Relaxed structures: ScHfSb

In ScHfSb, one Sc atom in 8 was replaced by Mg or W. All runs used one cell of 24 atoms, in which the atoms and the lattice relaxed.

ScHfSb (P4/nmm), relaxed in vdW-DF2 (VASP):
{"group": "P4/nmm", "origin": 2, "cell": {"a": 4.34, "c": 7.849}, "sites": [["Hf", "2a", 0.25, 0.75, 0], ["Sb", "2c", 0.25, 0.25, 0.7095], ["Sc", "2c", 0.25, 0.25, 0.3251]]}

Mg substituting for Sc in ScHfSb (P4/nmm), 1 in 8, relaxed in r2SCAN (our DFT code):
{"group": "I4mm", "cell": {"a": 8.458, "c": 15.375}, "sites": [["Hf", "8d", 0, 0.2494, 0.4986], ["Hf", "8d", 0, 0.2512, 0.0016], ["Mg", "2a", 0, 0, 0.1635], ["Sb", "2a", 0, 0, 0.357], ["Sb", "2a", 0, 0, 0.8617], ["Sb", "4b", 0, 0.5, 0.3593], ["Sb", "8c", 0.2471, 0.2471, 0.6404], ["Sc", "2a", 0, 0, 0.6703], ["Sc", "4b", 0, 0.5, 0.1689], ["Sc", "8c", 0.2458, 0.2458, 0.8321]]}

Mg substituting for Sc in ScHfSb (P4/nmm), 1 in 8, relaxed in PBEsol (our DFT code):
{"group": "I4mm", "cell": {"a": 8.355, "c": 15.289}, "sites": [["Hf", "8d", 0, 0.2494, 0.4987], ["Hf", "8d", 0, 0.2512, 0.0016], ["Mg", "2a", 0, 0, 0.1646], ["Sb", "2a", 0, 0, 0.3576], ["Sb", "2a", 0, 0, 0.862], ["Sb", "4b", 0, 0.5, 0.3595], ["Sb", "8c", 0.2466, 0.2466, 0.6402], ["Sc", "2a", 0, 0, 0.6717], ["Sc", "4b", 0, 0.5, 0.1699], ["Sc", "8c", 0.2458, 0.2458, 0.8309]]}

Mg substituting for Sc in ScHfSb (P4/nmm), 1 in 8, relaxed in vdW-DF2 (VASP):
{"group": "I4mm", "cell": {"a": 8.72, "c": 15.586}, "sites": [["Hf", "8d", 0, 0.2496, 0.4988], ["Hf", "8d", 0, 0.2512, 0.0015], ["Mg", "2a", 0, 0, 0.1568], ["Sb", "2a", 0, 0, 0.3517], ["Sb", "2a", 0, 0, 0.8559], ["Sb", "4b", 0, 0.5, 0.3545], ["Sb", "8c", 0.2477, 0.2477, 0.6454], ["Sc", "2a", 0, 0, 0.6622], ["Sc", "4b", 0, 0.5, 0.1619], ["Sc", "8c", 0.2464, 0.2464, 0.8395]]}

Mg substituting for Sc in ScHfSb (P4/nmm), 1 in 8, relaxed in HSE06 (our DFT code):
{"group": "I4mm", "cell": {"a": 8.475, "c": 15.309}, "sites": [["Hf", "8d", 0, 0.2495, 0.4985], ["Hf", "8d", 0, 0.2512, 0.0017], ["Mg", "2a", 0, 0, 0.1638], ["Sb", "2a", 0, 0, 0.3568], ["Sb", "2a", 0, 0, 0.8619], ["Sb", "4b", 0, 0.5, 0.3594], ["Sb", "8c", 0.2468, 0.2468, 0.6404], ["Sc", "2a", 0, 0, 0.6703], ["Sc", "4b", 0, 0.5, 0.1689], ["Sc", "8c", 0.2458, 0.2458, 0.8321]]}

W substituting for Sc in ScHfSb (P4/nmm), 1 in 8, relaxed in r2SCAN (our DFT code):
{"group": "I4mm", "cell": {"a": 8.423, "c": 15.359}, "sites": [["Hf", "8d", 0, 0.2483, 0.5008], ["Hf", "8d", 0, 0.2499, 0.0039], ["Sb", "2a", 0, 0, 0.3525], ["Sb", "2a", 0, 0, 0.8615], ["Sb", "4b", 0, 0.5, 0.3606], ["Sb", "8c", 0.2499, 0.2499, 0.643], ["Sc", "2a", 0, 0, 0.6716], ["Sc", "4b", 0, 0.5, 0.1704], ["Sc", "8c", 0.2494, 0.2494, 0.8321], ["W", "2a", 0, 0, 0.1334]]}

W substituting for Sc in ScHfSb (P4/nmm), 1 in 8, relaxed in PBEsol (our DFT code):
{"group": "I4mm", "cell": {"a": 8.303, "c": 15.271}, "sites": [["Hf", "8d", 0, 0.2483, 0.5003], ["Hf", "8d", 0, 0.2502, 0.0043], ["Sb", "2a", 0, 0, 0.3505], ["Sb", "2a", 0, 0, 0.8625], ["Sb", "4b", 0, 0.5, 0.3607], ["Sb", "8c", 0.2498, 0.2498, 0.6425], ["Sc", "2a", 0, 0, 0.6736], ["Sc", "4b", 0, 0.5, 0.1715], ["Sc", "8c", 0.2493, 0.2493, 0.8303], ["W", "2a", 0, 0, 0.1397]]}

W substituting for Sc in ScHfSb (P4/nmm), 1 in 8, relaxed in vdW-DF2 (VASP):
{"group": "I4mm", "cell": {"a": 8.683, "c": 15.657}, "sites": [["Hf", "8d", 0, 0.2484, 0.5013], ["Hf", "8d", 0, 0.2502, 0.0033], ["Sb", "2a", 0, 0, 0.3502], ["Sb", "2a", 0, 0, 0.8558], ["Sb", "4b", 0, 0.5, 0.3562], ["Sb", "8c", 0.2499, 0.2499, 0.6476], ["Sc", "2a", 0, 0, 0.6638], ["Sc", "4b", 0, 0.5, 0.1647], ["Sc", "8c", 0.25, 0.25, 0.8385], ["W", "2a", 0, 0, 0.1259]]}

W substituting for Sc in ScHfSb (P4/nmm), 1 in 8, relaxed in HSE06 (our DFT code):
{"group": "I4mm", "cell": {"a": 8.44, "c": 15.282}, "sites": [["Hf", "8d", 0, 0.2485, 0.5006], ["Hf", "8d", 0, 0.25, 0.0038], ["Sb", "2a", 0, 0, 0.3513], ["Sb", "2a", 0, 0, 0.8616], ["Sb", "4b", 0, 0.5, 0.3608], ["Sb", "8c", 0.25, 0.25, 0.6431], ["Sc", "2a", 0, 0, 0.6715], ["Sc", "4b", 0, 0.5, 0.1704], ["Sc", "8c", 0.2496, 0.2496, 0.8325], ["W", "2a", 0, 0, 0.1335]]}
